Relaxed structures: SrTa2O6

In SrTa2O6, one Ta atom in 8 was replaced by Ru or Re. All runs used one cell of 36 atoms, in which the atoms and the lattice relaxed.

SrTa2O6 (Pnma), relaxed in HSE06:
{"group": "Pnma", "cell": {"a": 11.051, "b": 7.634, "c": 5.627}, "sites": [["O", "4c", 0.1299, 0.75, 0.6351], ["O", "4c", 0.1453, 0.25, 0.47], ["O", "8d", 0.0233, 0.5325, 0.2822], ["O", "8d", 0.2147, 0.0477, 0.856], ["Sr", "4c", 0.0394, 0.25, 0.0378], ["Ta", "8d", 0.1422, 0.5041, 0.535]]}

SrTa2O6 (Pnma), relaxed in r2SCAN+D3(BJ)-ATM:
{"group": "Pnma", "cell": {"a": 11.019, "b": 7.624, "c": 5.611}, "sites": [["O", "4c", 0.1297, 0.75, 0.6403], ["O", "4c", 0.1465, 0.25, 0.4688], ["O", "8d", 0.0244, 0.5342, 0.2817], ["O", "8d", 0.2129, 0.0497, 0.8603], ["Sr", "4c", 0.0392, 0.25, 0.038], ["Ta", "8d", 0.1426, 0.5043, 0.536]]}

Ru substituting for Ta in SrTa2O6 (Pnma), 1 in 8, spin-polarized, relaxed in HSE06:
36
Lattice="-0.0104 0.002 -5.6178 0.0014 -7.6126 0.0027 -11.0108 0.002 -0.0206" pbc="T T T"
O -7.105 -5.705 -5.456
Ru -4.008 -7.593 -5.41
Sr -0.491 -5.72 -5.388
Ta -3.952 -3.828 -5.424
O -4.091 -5.732 -4.911
O -8.654 -3.427 -4.826
O -8.636 -0.367 -4.818
O -5.77 -3.556 -4.401
O -5.73 -0.246 -4.427
O -0.261 -3.556 -4.028
O -0.254 -0.252 -4.014
O -3.111 -0.344 -3.681
O -9.584 -5.708 -3.588
O -3.158 -3.462 -3.614
Ta -9.471 -7.581 -3.016
Sr -5.905 -5.7 -3.043
O -1.608 -5.707 -2.963
Ta -9.444 -3.837 -3.021
Ta -1.567 -3.78 -2.605
O -9.409 -1.899 -2.637
Sr -5.024 -1.887 -2.609
Ta -1.608 -0.032 -2.592
O -7.854 -7.242 -2.018
O -7.864 -4.177 -2.016
O -1.451 -1.905 -2.043
O -10.77 -7.354 -1.585
O -10.755 -4.057 -1.599
O -5.215 -7.354 -1.237
O -5.242 -4.045 -1.241
O -2.43 -7.273 -0.802
O -2.351 -4.16 -0.796
O -6.919 -1.897 -0.785
Ta -7.067 -3.765 -0.219
Sr -10.597 -1.904 -0.224
O -3.922 -1.885 -0.171
Ta -7.078 -0.017 -0.235

Ru substituting for Ta in SrTa2O6 (Pnma), 1 in 8, spin-polarized, relaxed in PBEsol:
36
Lattice="-0.0104 0.0021 -5.5778 0.0019 -7.6032 0.0029 -10.998 0.0028 -0.0205" pbc="T T T"
Ru -4.007 -7.589 -5.352
O -7.105 -5.696 -5.4
Ta -3.95 -3.83 -5.373
Sr -0.496 -5.711 -5.336
O -4.098 -5.721 -4.844
O -8.657 -3.398 -4.813
O -8.641 -0.388 -4.809
O -5.77 -3.534 -4.355
O -5.739 -0.265 -4.38
O -0.264 -3.535 -4.01
O -0.258 -0.267 -4.001
O -9.585 -5.699 -3.599
O -3.166 -3.435 -3.564
O -3.111 -0.36 -3.638
Ta -9.46 -7.57 -3.011
Sr -5.917 -5.693 -3.03
O -1.61 -5.699 -2.961
Ta -9.435 -3.832 -3.009
Ta -1.562 -3.774 -2.576
O -9.391 -1.895 -2.602
Sr -5.006 -1.883 -2.577
Ta -1.595 -0.031 -2.555
O -7.833 -7.209 -2.032
O -7.842 -4.195 -2.024
O -1.437 -1.903 -1.99
O -10.752 -7.327 -1.565
O -10.736 -4.066 -1.574
O -5.214 -7.328 -1.242
O -5.231 -4.054 -1.244
O -2.415 -7.245 -0.778
O -2.335 -4.179 -0.769
O -6.901 -1.895 -0.817
Ta -7.055 -3.759 -0.226
Sr -10.565 -1.9 -0.233
O -3.913 -1.888 -0.18
Ta -7.064 -0.018 -0.249

Ru substituting for Ta in SrTa2O6 (Pnma), 1 in 8, spin-polarized, relaxed in r2SCAN:
36
Lattice="-0.0108 0.0022 -5.6181 0.0024 -7.6216 0.003 -11.0065 0.0035 -0.0214" pbc="T T T"
O -7.112 -5.71 -5.456
Ru -4.003 -7.606 -5.401
Sr -0.486 -5.725 -5.386
Ta -3.947 -3.84 -5.421
O -4.09 -5.731 -4.885
O -8.664 -3.421 -4.844
O -8.649 -0.375 -4.839
O -5.778 -3.548 -4.4
O -5.747 -0.256 -4.424
O -0.269 -3.552 -4.029
O -0.262 -0.259 -4.015
O -3.123 -0.358 -3.655
O -9.58 -5.713 -3.607
O -3.168 -3.454 -3.6
Ta -9.462 -7.587 -3.024
Sr -5.909 -5.705 -3.043
O -1.614 -5.713 -2.966
Ta -9.436 -3.842 -3.024
Ta -1.571 -3.781 -2.603
O -9.397 -1.9 -2.638
Sr -5.026 -1.889 -2.608
Ta -1.606 -0.031 -2.583
O -7.837 -7.241 -2.039
O -7.848 -4.189 -2.033
O -1.446 -1.908 -2.024
O -10.752 -7.352 -1.585
O -10.741 -4.068 -1.598
O -5.21 -7.351 -1.243
O -5.23 -4.059 -1.242
O -2.404 -7.269 -0.784
O -2.338 -4.175 -0.782
O -6.916 -1.899 -0.805
Ta -7.068 -3.765 -0.221
Sr -10.59 -1.904 -0.225
O -3.911 -1.892 -0.179
Ta -7.079 -0.016 -0.243

Ru substituting for Ta in SrTa2O6 (Pnma), 1 in 8, spin-polarized, relaxed in r2SCAN+D3(BJ)-ATM:
36
Lattice="-0.0111 0.0022 -5.6038 0.0027 -7.6072 0.003 -10.9814 0.0039 -0.022" pbc="T T T"
Ru -3.993 -7.588 -5.383
O -7.101 -5.699 -5.438
Sr -0.482 -5.715 -5.371
Ta -3.937 -3.828 -5.405
O -4.081 -5.721 -4.864
O -8.65 -3.408 -4.839
O -8.635 -0.38 -4.835
O -5.768 -3.537 -4.388
O -5.737 -0.259 -4.412
O -0.271 -3.541 -4.02
O -0.265 -0.263 -4.006
O -9.558 -5.702 -3.609
O -3.166 -3.443 -3.584
O -3.122 -0.363 -3.64
Ta -9.439 -7.572 -3.02
Sr -5.894 -5.695 -3.037
O -1.615 -5.703 -2.964
Ta -9.414 -3.834 -3.021
Ta -1.568 -3.775 -2.593
O -9.371 -1.896 -2.627
Sr -5.017 -1.885 -2.601
Ta -1.603 -0.031 -2.573
O -7.813 -7.222 -2.042
O -7.824 -4.187 -2.036
O -1.443 -1.904 -2.009
O -10.725 -7.334 -1.58
O -10.714 -4.065 -1.593
O -5.195 -7.333 -1.242
O -5.216 -4.055 -1.241
O -2.393 -7.249 -0.773
O -2.326 -4.173 -0.773
O -6.9 -1.895 -0.813
Ta -7.052 -3.759 -0.225
Sr -10.567 -1.9 -0.226
O -3.898 -1.888 -0.182
Ta -7.063 -0.017 -0.246

Re substituting for Ta in SrTa2O6 (Pnma), 1 in 8, spin-polarized, relaxed in HSE06:
36
Lattice="0.0013 0.003 -5.6154 0.0025 -7.6188 0.0041 -11.0609 0.0036 0.0025" pbc="T T T"
Re -4.039 -7.58 -5.379
O -7.117 -5.709 -5.449
Sr -0.481 -5.734 -5.378
Ta -3.948 -3.809 -5.421
O -4.085 -5.746 -4.89
O -8.667 -3.429 -4.797
O -8.687 -0.374 -4.81
O -5.775 -3.567 -4.385
O -5.798 -0.243 -4.397
O -0.24 -3.562 -4.029
O -0.225 -0.247 -4.01
O -3.096 -0.348 -3.687
O -9.603 -5.709 -3.561
O -3.154 -3.46 -3.618
Ta -9.532 -7.59 -3.001
Sr -5.975 -5.708 -3.02
O -1.598 -5.706 -2.99
Ta -9.483 -3.837 -2.994
Ta -1.557 -3.783 -2.608
O -9.445 -1.902 -2.611
Sr -5.057 -1.89 -2.608
Ta -1.608 -0.015 -2.549
O -1.433 -1.912 -2.063
O -7.9 -7.255 -1.995
O -7.895 -4.171 -1.991
O -10.808 -7.355 -1.557
O -10.8 -4.064 -1.577
O -5.237 -7.365 -1.218
O -5.252 -4.051 -1.222
O -2.397 -7.266 -0.825
O -2.365 -4.155 -0.802
O -6.931 -1.901 -0.765
Ta -7.099 -3.767 -0.193
Sr -10.656 -1.903 -0.199
Ta -7.148 -0.026 -0.216
O -3.934 -1.879 -0.141

Re substituting for Ta in SrTa2O6 (Pnma), 1 in 8, spin-polarized, relaxed in PBEsol:
36
Lattice="-0.0007 0.0019 -5.5774 0.0003 -7.6157 0.0026 -11.0342 0.0005 -0.0014" pbc="T T T"
O -7.115 -5.709 -5.389
Ta -3.95 -3.833 -5.363
Re -4.019 -7.605 -5.324
Sr -0.483 -5.717 -5.329
O -4.096 -5.739 -4.853
O -8.669 -3.411 -4.791
O -8.666 -0.392 -4.798
O -5.768 -0.264 -4.357
O -5.776 -3.548 -4.34
O -0.25 -3.542 -4.011
O -0.234 -0.263 -4.011
O -3.087 -0.345 -3.662
O -9.604 -5.71 -3.576
O -3.166 -3.442 -3.56
Ta -9.5 -7.59 -3.011
Sr -5.965 -5.704 -3.011
O -1.602 -5.704 -2.974
Ta -9.465 -3.839 -2.991
Ta -1.557 -3.782 -2.572
O -9.419 -1.901 -2.583
Sr -5.032 -1.898 -2.565
Ta -1.572 -0.019 -2.525
O -7.872 -7.228 -2.013
O -7.868 -4.197 -2.004
O -1.425 -1.906 -2.012
O -10.767 -4.077 -1.554
O -10.785 -7.338 -1.547
O -5.242 -7.35 -1.226
O -5.252 -4.061 -1.23
O -2.446 -7.268 -0.815
O -2.342 -4.172 -0.768
O -6.919 -1.901 -0.791
Ta -7.077 -3.768 -0.207
Sr -10.593 -1.91 -0.215
O -3.935 -1.887 -0.154
Ta -7.105 -0.021 -0.24

Re substituting for Ta in SrTa2O6 (Pnma), 1 in 8, spin-polarized, relaxed in r2SCAN:
36
Lattice="-0.0003 0.0023 -5.6139 0.0032 -7.6241 0.0032 -11.055 0.0046 -0.0005" pbc="T T T"
Re -4.035 -7.6 -5.374
O -7.122 -5.712 -5.449
Sr -0.48 -5.737 -5.375
Ta -3.946 -3.831 -5.416
O -4.086 -5.75 -4.871
O -8.678 -3.42 -4.817
O -8.698 -0.383 -4.831
O -5.784 -3.559 -4.385
O -5.809 -0.256 -4.399
O -0.25 -3.556 -4.029
O -0.235 -0.255 -4.009
O -3.107 -0.357 -3.664
O -9.599 -5.712 -3.584
O -3.164 -3.45 -3.604
Ta -9.525 -7.593 -3.01
Sr -5.975 -5.712 -3.024
O -1.608 -5.71 -2.99
Ta -9.475 -3.841 -2.998
Ta -1.562 -3.782 -2.605
O -9.432 -1.902 -2.611
Sr -5.053 -1.89 -2.608
Ta -1.608 -0.015 -2.54
O -7.883 -7.25 -2.019
O -7.878 -4.182 -2.01
O -1.43 -1.913 -2.042
O -10.791 -7.35 -1.558
O -10.784 -4.075 -1.577
O -5.228 -7.354 -1.226
O -5.239 -4.062 -1.227
O -2.381 -7.265 -0.802
O -2.349 -4.167 -0.786
O -6.924 -1.9 -0.789
Ta -7.099 -3.764 -0.198
Sr -10.647 -1.904 -0.201
Ta -7.15 -0.023 -0.227
O -3.926 -1.881 -0.147

Re substituting for Ta in SrTa2O6 (Pnma), 1 in 8, spin-polarized, relaxed in r2SCAN+D3(BJ)-ATM:
36
Lattice="0.0001 0.0027 -5.5998 0.0028 -7.6112 0.0037 -11.0293 0.004 0.0001" pbc="T T T"
Re -4.024 -7.575 -5.355
O -7.11 -5.703 -5.431
Sr -0.474 -5.725 -5.36
Ta -3.934 -3.811 -5.401
O -4.076 -5.738 -4.847
O -8.664 -3.41 -4.812
O -8.683 -0.388 -4.825
O -5.773 -3.549 -4.372
O -5.798 -0.257 -4.385
O -0.252 -3.546 -4.019
O -0.238 -0.258 -4
O -9.577 -5.703 -3.584
O -3.164 -3.44 -3.585
O -3.105 -0.368 -3.65
Ta -9.5 -7.581 -3.004
Sr -5.957 -5.702 -3.017
O -1.61 -5.701 -2.988
Ta -9.453 -3.835 -2.993
Ta -1.56 -3.778 -2.594
O -9.406 -1.9 -2.599
Sr -5.043 -1.887 -2.6
Ta -1.604 -0.016 -2.532
O -7.859 -7.233 -2.02
O -7.854 -4.18 -2.012
O -1.428 -1.91 -2.027
O -10.764 -7.335 -1.552
O -10.757 -4.073 -1.571
O -5.213 -7.341 -1.224
O -5.225 -4.061 -1.224
O -2.373 -7.244 -0.794
O -2.336 -4.166 -0.775
O -6.908 -1.899 -0.794
Ta -7.084 -3.76 -0.2
Sr -10.625 -1.902 -0.201
O -3.913 -1.879 -0.152
Ta -7.133 -0.026 -0.227
